Relaxed structures: Ag3Cu2

In Ag3Cu2, one Ag atom in 21 (next to 12 Ag) was replaced by Mg, Pt or Pb. All runs used one cell of 35 atoms, in which the atoms and the lattice relaxed.

Ag3Cu2 (R-3m), relaxed in SG4 (VASP):
{"group": "R-3m", "cell": {"a": 2.771, "c": 33.189}, "sites": [["Ag", "3a", 0, 0, 0], ["Ag", "6c", 0, 0, 0.4061], ["Cu", "6c", 0, 0, 0.1954]]}

Mg substituting for Ag (next to 12 Ag) in Ag3Cu2 (R-3m), 1 in 21, relaxed in r2SCAN (our DFT code):
{"group": "R-3", "cell": {"a": 7.413, "c": 33.372}, "sites": [["Ag", "6c", 0, 0, 0.4067], ["Ag", "18f", 0.047, 0.2379, 0.2601], ["Ag", "18f", 0.0476, 0.2382, 0.0735], ["Ag", "18f", 0.0481, 0.2394, 0.6666], ["Cu", "6c", 0, 0, 0.195], ["Cu", "18f", 0.0476, 0.2379, 0.8615], ["Cu", "18f", 0.0508, 0.2389, 0.4719], ["Mg", "3a", 0, 0, 0]]}

Mg substituting for Ag (next to 12 Ag) in Ag3Cu2 (R-3m), 1 in 21, relaxed in PBEsol (our DFT code):
{"group": "R-3", "cell": {"a": 7.343, "c": 33.094}, "sites": [["Ag", "6c", 0, 0, 0.4062], ["Ag", "18f", 0.047, 0.8091, 0.2606], ["Ag", "18f", 0.0475, 0.8092, 0.0732], ["Ag", "18f", 0.0478, 0.8086, 0.6666], ["Cu", "6c", 0, 0, 0.1953], ["Cu", "18f", 0.0475, 0.8093, 0.8618], ["Cu", "18f", 0.0511, 0.8123, 0.4715], ["Mg", "3a", 0, 0, 0]]}

Mg substituting for Ag (next to 12 Ag) in Ag3Cu2 (R-3m), 1 in 21, relaxed in SG4 (VASP):
{"group": "R-3", "cell": {"a": 7.341, "c": 33.141}, "sites": [["Ag", "6c", 0, 0, 0.406], ["Ag", "18f", 0.0471, 0.2379, 0.2608], ["Ag", "18f", 0.0476, 0.2384, 0.0729], ["Ag", "18f", 0.0477, 0.2391, 0.6666], ["Cu", "6c", 0, 0, 0.1955], ["Cu", "18f", 0.0475, 0.2381, 0.862], ["Cu", "18f", 0.0507, 0.2386, 0.4713], ["Mg", "3a", 0, 0, 0]]}

Pt substituting for Ag (next to 12 Ag) in Ag3Cu2 (R-3m), 1 in 21, relaxed in r2SCAN (our DFT code):
{"group": "R-3", "cell": {"a": 7.395, "c": 33.375}, "sites": [["Ag", "6c", 0, 0, 0.4069], ["Ag", "18f", 0.0475, 0.237, 0.0725], ["Ag", "18f", 0.049, 0.2384, 0.2596], ["Ag", "18f", 0.0491, 0.2385, 0.6668], ["Cu", "6c", 0, 0, 0.1947], ["Cu", "18f", 0.0417, 0.2373, 0.4718], ["Cu", "18f", 0.0483, 0.2372, 0.8617], ["Pt", "3a", 0, 0, 0]]}

Pt substituting for Ag (next to 12 Ag) in Ag3Cu2 (R-3m), 1 in 21, relaxed in PBEsol (our DFT code):
{"group": "R-3", "cell": {"a": 7.329, "c": 33.055}, "sites": [["Ag", "6c", 0, 0, 0.4064], ["Ag", "18f", 0.0475, 0.8104, 0.0722], ["Ag", "18f", 0.0487, 0.8104, 0.2601], ["Ag", "18f", 0.0489, 0.8104, 0.6668], ["Cu", "6c", 0, 0, 0.1951], ["Cu", "18f", 0.0434, 0.8059, 0.4714], ["Cu", "18f", 0.0481, 0.8105, 0.862], ["Pt", "3a", 0, 0, 0]]}

Pt substituting for Ag (next to 12 Ag) in Ag3Cu2 (R-3m), 1 in 21, relaxed in SG4 (VASP):
{"group": "R-3", "cell": {"a": 7.328, "c": 33.087}, "sites": [["Ag", "6c", 0, 0, 0.4061], ["Ag", "18f", 0.0475, 0.237, 0.072], ["Ag", "18f", 0.0486, 0.2383, 0.2604], ["Ag", "18f", 0.049, 0.2386, 0.6668], ["Cu", "6c", 0, 0, 0.1952], ["Cu", "18f", 0.0437, 0.2374, 0.4712], ["Cu", "18f", 0.0479, 0.2378, 0.8622], ["Pt", "3a", 0, 0, 0]]}

Pb substituting for Ag (next to 12 Ag) in Ag3Cu2 (R-3m), 1 in 21, relaxed in r2SCAN (our DFT code):
{"group": "R-3", "cell": {"a": 7.475, "c": 33.474}, "sites": [["Ag", "6c", 0, 0, 0.4063], ["Ag", "18f", 0.043, 0.8105, 0.6668], ["Ag", "18f", 0.0461, 0.8087, 0.26], ["Ag", "18f", 0.0482, 0.8066, 0.0765], ["Cu", "6c", 0, 0, 0.195], ["Cu", "18f", 0.046, 0.806, 0.8606], ["Cu", "18f", 0.0593, 0.8212, 0.4719], ["Pb", "3a", 0, 0, 0]]}

Pb substituting for Ag (next to 12 Ag) in Ag3Cu2 (R-3m), 1 in 21, relaxed in PBEsol (our DFT code):
{"group": "R-3", "cell": {"a": 7.401, "c": 33.165}, "sites": [["Ag", "6c", 0, 0, 0.4061], ["Ag", "18f", 0.0431, 0.2328, 0.6668], ["Ag", "18f", 0.0462, 0.2375, 0.2604], ["Ag", "18f", 0.0481, 0.2415, 0.0756], ["Cu", "6c", 0, 0, 0.1954], ["Cu", "18f", 0.0465, 0.2392, 0.8611], ["Cu", "18f", 0.0573, 0.2385, 0.4716], ["Pb", "3a", 0, 0, 0]]}

Pb substituting for Ag (next to 12 Ag) in Ag3Cu2 (R-3m), 1 in 21, relaxed in SG4 (VASP):
{"group": "R-3", "cell": {"a": 7.399, "c": 33.219}, "sites": [["Ag", "6c", 0, 0, 0.4059], ["Ag", "18f", 0.0432, 0.2329, 0.6668], ["Ag", "18f", 0.0464, 0.2376, 0.2606], ["Ag", "18f", 0.0481, 0.2414, 0.0753], ["Cu", "6c", 0, 0, 0.1956], ["Cu", "18f", 0.0466, 0.239, 0.8613], ["Cu", "18f", 0.0559, 0.2383, 0.4714], ["Pb", "3a", 0, 0, 0]]}
